PbHg4S2Se3 (Imm2)

This crystal was derived from CdHg4S2Se3 (Imm2; itself made from CdHg4Se5 by substitution) by replacing Cd by Pb.

The geometry is from r2SCAN (VASP, 450 eV cutoff) under symmetry constraints. Single-point runs followed with the hybrid HSE06 (VASP). Values from PBEsol (VASP) and the machine-learned potential PET-MAD-S 1.6 follow a separate relaxation.

Computing times, on virtual CPUs of a shared Intel Xeon server
Method | k-points | One run
r2SCAN (VASP) | 6×6×6 | 4.4 min on 12 CPUs
PBEsol (VASP) | 6×6×6 | 3 min on 2 CPUs
MVS (VASP) | 6×6×6 | 10 min on 2 CPUs
HSE06 (VASP) | 4×4×4 | 27 min on 16 CPUs
PET-MAD-S 1.6 | n/a | under 1 s on 1 CPU
One run is the wall time to compute the 10-atom cell from scratch, at fixed geometry with those k-points, plus any analysis of its bands, orbitals and charges, which differs between methods.

A machine-learned potential finds that this structure, once disturbed, distorts and gains at least 22 meV per atom. Spin-orbit coupling is left out of the properties listed below, though the crystal holds Hg and Pb. The formation energy's elemental references include the S8 molecule.

Method | Band gap (eV) | Formation energy (eV/atom) | Volume per atom (Å³)
r2SCAN | 0.26 | −0.237 | 29.99
HSE06 | 0.66 | n/a | n/a
PBEsol | 0.03 | −0.180 | 29.26
PET-MAD-S 1.6 | n/a | −0.261 | 29.99

The r2SCAN gap is so narrow that the bands may be crossed or inverted.

At 0 K, PET-MAD-S 1.6 finds a vibration that is very soft or unstable.

The crystal is orthorhombic (Imm2). Its primitive cell in POSCAR format:
PbHg4S2Se3
1.0
0 -4.3726 0
-4.3748 0 0
2.1874 -2.1863 -15.6791
S Se Pb Hg
2 3 1 4
Direct
0.7531 0.7469 0.4938
0.3416 0.1584 0.3169
0.1594 0.3406 0.6811
0.5606 0.9394 0.8788
0.9353 0.5647 0.1294
0.4979 0.5021 0.0042
0.8858 0.1142 0.2284
0.2974 0.7026 0.4053
0.7087 0.2913 0.5826
0.1102 0.8898 0.7796

Pb has 4 Se at 2.94 Å.